Relaxed structures: ZnAl2Se4

In ZnAl2Se4, one Al atom in 8 was replaced by Ti, Ga or Sn. All runs used one cell of 28 atoms, in which the atoms and the lattice relaxed.

ZnAl2Se4 (I41/amd), relaxed in r2SCAN:
{"group": "I4_1/amd", "origin": 2, "cell": {"a": 7.493, "c": 10.582}, "sites": [["Al", "8d", 0, 0, 0.5], ["Se", "16h", 0, 0.018, 0.2589], ["Zn", "4a", 0, 0.25, 0.875]]}

ZnAl2Se4 (I41/amd), relaxed in r2SCAN+D3(BJ):
{"group": "I4_1/amd", "origin": 2, "cell": {"a": 7.452, "c": 10.524}, "sites": [["Al", "8d", 0, 0, 0.5], ["Se", "16h", 0, 0.0176, 0.2587], ["Zn", "4a", 0, 0.25, 0.875]]}

Ti substituting for Al in ZnAl2Se4 (I41/amd), 1 in 8, spin-polarized, relaxed in r2SCAN:
{"group": "P2/m", "cell": {"a": 7.501, "b": 7.518, "c": 10.602, "beta": 90.18}, "sites": [["Al", "1b", 0, 0.5, 0], ["Al", "1c", 0, 0, 0.5], ["Al", "1e", 0.5, 0.5, 0], ["Al", "4o", 0.2509, 0.2504, 0.2498], ["Se", "2m", 0.0202, 0, 0.2595], ["Se", "2m", 0.4832, 0, 0.2544], ["Se", "2n", 0.0189, 0.5, 0.2398], ["Se", "2n", 0.4825, 0.5, 0.241], ["Se", "4o", 0.2465, 0.236, 0.4912], ["Se", "4o", 0.2495, 0.2686, 0.0088], ["Ti", "1g", 0.5, 0, 0.5], ["Zn", "2m", 0.2479, 0, 0.8766], ["Zn", "2n", 0.2471, 0.5, 0.6263]]}

Ti substituting for Al in ZnAl2Se4 (I41/amd), 1 in 8, spin-polarized, relaxed in PBEsol:
{"group": "P2/m", "cell": {"a": 7.46, "b": 7.484, "c": 10.546, "beta": 90.27}, "sites": [["Al", "1b", 0, 0.5, 0], ["Al", "1c", 0, 0, 0.5], ["Al", "1e", 0.5, 0.5, 0], ["Al", "4o", 0.2516, 0.2504, 0.2502], ["Se", "2m", 0.021, 0, 0.2591], ["Se", "2m", 0.4849, 0, 0.2561], ["Se", "2n", 0.019, 0.5, 0.2403], ["Se", "2n", 0.4832, 0.5, 0.2414], ["Se", "4o", 0.2482, 0.2349, 0.492], ["Se", "4o", 0.2496, 0.2681, 0.0087], ["Ti", "1g", 0.5, 0, 0.5], ["Zn", "2m", 0.2474, 0, 0.8764], ["Zn", "2n", 0.2467, 0.5, 0.6258]]}

Ti substituting for Al in ZnAl2Se4 (I41/amd), 1 in 8, spin-polarized, relaxed in r2SCAN+D3(BJ):
{"group": "P2/m", "cell": {"a": 7.458, "b": 7.477, "c": 10.543, "beta": 90.19}, "sites": [["Al", "1b", 0, 0.5, 0], ["Al", "1c", 0, 0, 0.5], ["Al", "1e", 0.5, 0.5, 0], ["Al", "4o", 0.251, 0.2504, 0.2498], ["Se", "2m", 0.0199, 0, 0.2593], ["Se", "2m", 0.4837, 0, 0.2542], ["Se", "2n", 0.0187, 0.5, 0.24], ["Se", "2n", 0.4829, 0.5, 0.2412], ["Se", "4o", 0.2464, 0.2364, 0.4914], ["Se", "4o", 0.2495, 0.2682, 0.0086], ["Ti", "1g", 0.5, 0, 0.5], ["Zn", "2m", 0.2476, 0, 0.8767], ["Zn", "2n", 0.247, 0.5, 0.6265]]}

Ga substituting for Al in ZnAl2Se4 (I41/amd), 1 in 8, relaxed in r2SCAN:
{"group": "P2/m", "cell": {"a": 7.504, "b": 7.502, "c": 10.595, "beta": 90.02}, "sites": [["Al", "1b", 0, 0.5, 0], ["Al", "1e", 0.5, 0.5, 0], ["Al", "1g", 0.5, 0, 0.5], ["Al", "4o", 0.2507, 0.2502, 0.2495], ["Ga", "1c", 0, 0, 0.5], ["Se", "2m", 0.0197, 0, 0.2564], ["Se", "2m", 0.4828, 0, 0.2585], ["Se", "2n", 0.018, 0.5, 0.2412], ["Se", "2n", 0.4821, 0.5, 0.2406], ["Se", "4o", 0.2501, 0.2684, 0.0088], ["Se", "4o", 0.2528, 0.2336, 0.4903], ["Zn", "2m", 0.2498, 0, 0.8756], ["Zn", "2n", 0.2504, 0.5, 0.6253]]}

Ga substituting for Al in ZnAl2Se4 (I41/amd), 1 in 8, relaxed in PBEsol:
{"group": "P2/m", "cell": {"a": 7.473, "b": 7.472, "c": 10.546, "beta": 90.03}, "sites": [["Al", "1b", 0, 0.5, 0], ["Al", "1e", 0.5, 0.5, 0], ["Al", "1g", 0.5, 0, 0.5], ["Al", "4o", 0.2508, 0.2502, 0.2494], ["Ga", "1c", 0, 0, 0.5], ["Se", "2m", 0.0196, 0, 0.2563], ["Se", "2m", 0.4831, 0, 0.2583], ["Se", "2n", 0.0178, 0.5, 0.2414], ["Se", "2n", 0.4825, 0.5, 0.2408], ["Se", "4o", 0.25, 0.2682, 0.0086], ["Se", "4o", 0.2528, 0.2337, 0.4904], ["Zn", "2m", 0.2496, 0, 0.8755], ["Zn", "2n", 0.2503, 0.5, 0.6251]]}

Ga substituting for Al in ZnAl2Se4 (I41/amd), 1 in 8, relaxed in r2SCAN+D3(BJ):
{"group": "P2/m", "cell": {"a": 7.463, "b": 7.461, "c": 10.537, "beta": 90.02}, "sites": [["Al", "1b", 0, 0.5, 0], ["Al", "1e", 0.5, 0.5, 0], ["Al", "1g", 0.5, 0, 0.5], ["Al", "4o", 0.2507, 0.2502, 0.2495], ["Ga", "1c", 0, 0, 0.5], ["Se", "2m", 0.0193, 0, 0.2562], ["Se", "2m", 0.4832, 0, 0.2584], ["Se", "2n", 0.0177, 0.5, 0.2414], ["Se", "2n", 0.4825, 0.5, 0.2408], ["Se", "4o", 0.2501, 0.2681, 0.0086], ["Se", "4o", 0.2528, 0.2339, 0.4905], ["Zn", "2m", 0.2498, 0, 0.8755], ["Zn", "2n", 0.2503, 0.5, 0.6253]]}

Sn substituting for Al in ZnAl2Se4 (I41/amd), 1 in 8, relaxed in r2SCAN:
{"group": "P2/m", "cell": {"a": 7.574, "b": 7.539, "c": 10.689, "beta": 90.35}, "sites": [["Al", "1b", 0, 0.5, 0], ["Al", "1e", 0.5, 0.5, 0], ["Al", "1g", 0.5, 0, 0.5], ["Al", "4o", 0.2541, 0.2508, 0.2457], ["Se", "2m", 0.0268, 0, 0.2402], ["Se", "2m", 0.4843, 0, 0.2584], ["Se", "2n", 0.02, 0.5, 0.2406], ["Se", "2n", 0.4832, 0.5, 0.2366], ["Se", "4o", 0.2514, 0.2705, 0.0078], ["Se", "4o", 0.2692, 0.2445, 0.487], ["Sn", "1c", 0, 0, 0.5], ["Zn", "2m", 0.2516, 0, 0.8793], ["Zn", "2n", 0.2521, 0.5, 0.6297]]}

Sn substituting for Al in ZnAl2Se4 (I41/amd), 1 in 8, relaxed in PBEsol:
{"group": "P2/m", "cell": {"a": 7.539, "b": 7.507, "c": 10.636, "beta": 90.31}, "sites": [["Al", "1b", 0, 0.5, 0], ["Al", "1e", 0.5, 0.5, 0], ["Al", "1g", 0.5, 0, 0.5], ["Al", "4o", 0.2539, 0.2508, 0.2459], ["Se", "2m", 0.0266, 0, 0.2397], ["Se", "2m", 0.4844, 0, 0.2584], ["Se", "2n", 0.0199, 0.5, 0.2408], ["Se", "2n", 0.4834, 0.5, 0.237], ["Se", "4o", 0.2514, 0.2702, 0.0076], ["Se", "4o", 0.2697, 0.2452, 0.4871], ["Sn", "1c", 0, 0, 0.5], ["Zn", "2m", 0.252, 0, 0.8792], ["Zn", "2n", 0.2516, 0.5, 0.6301]]}

Sn substituting for Al in ZnAl2Se4 (I41/amd), 1 in 8, relaxed in r2SCAN+D3(BJ):
{"group": "P2/m", "cell": {"a": 7.533, "b": 7.497, "c": 10.628, "beta": 90.36}, "sites": [["Al", "1b", 0, 0.5, 0], ["Al", "1e", 0.5, 0.5, 0], ["Al", "1g", 0.5, 0, 0.5], ["Al", "4o", 0.2541, 0.2508, 0.2458], ["Se", "2m", 0.0264, 0, 0.24], ["Se", "2m", 0.4847, 0, 0.2583], ["Se", "2n", 0.0198, 0.5, 0.2408], ["Se", "2n", 0.4837, 0.5, 0.2368], ["Se", "4o", 0.2514, 0.2701, 0.0076], ["Se", "4o", 0.2692, 0.245, 0.4872], ["Sn", "1c", 0, 0, 0.5], ["Zn", "2m", 0.252, 0, 0.8791], ["Zn", "2n", 0.2514, 0.5, 0.63]]}
